Computed properties of CdCu3Sn2O8 (Imm2)

This crystal was modelled from CdZn3Sn2O8 (Imm2; itself made from CdIn2O4 by substitution) by replacing Zn by Cu.

How was it computed?
VASP relaxed the cell in PBEsol, with PBE PAW potentials (O, Cu, Cd, Sn_d), a 520 eV cutoff, Gaussian smearing of 0.1 eV. A copy was also relaxed with the machine-learned potential MACE-MPA-0.

Computing times, on virtual CPUs of a shared server
Method | k-points | One run
PBEsol (VASP) | 7×7×7 | 4.3 min on 16 CPUs
MACE-MPA-0 | n/a | under 1 s on 1 CPU
One run is the wall time to compute the 14-atom cell from scratch, at fixed geometry with those k-points, plus any analysis of its bands, orbitals and charges, which differs between methods.

The density of states is a broadened average over interpolated bands, and can be 20% or more from the value at the Fermi level itself. PBEsol often misses the gap of magnetic compounds like this one. The spins were started parallel, and another order may lie lower.

Where are the atoms?
Orthorhombic, Imm2 (No. 44), with a = 5.785 Å, b = 6.190 Å, c = 9.500 Å
O 4d (0, 0.300, 0.655), 4c (0.238, 0, 0.858), 4d (0, 0.217, 0.102), 4c (0.267, 0, 0.381)
Cu 2b (0, 1/2, 0.213), 4c (0.244, 0, 0.129)
Cd 2a (0, 0, 0.539)
Sn 4d (0, 0.248, 0.875)

What is known of its stability?
At 0 K, MACE-MPA-0 finds no imaginary vibration at the zone centre.

What does the calculation predict?
Property | PBEsol | MACE-MPA-0
Formation energy (eV/atom) | −1.104 | −1.184
Spin moment per atom (μB) | 0.07 | n/a
Volume per atom (Å³) | 12.15 | 12.74
Bulk modulus (GPa) | n/a | 105
Density of states within 0.4 eV of E_F (states/eV per atom) | 0.45 | n/a

It has no band gap in PBEsol, and the states at the Fermi level are mainly Cu d and O p.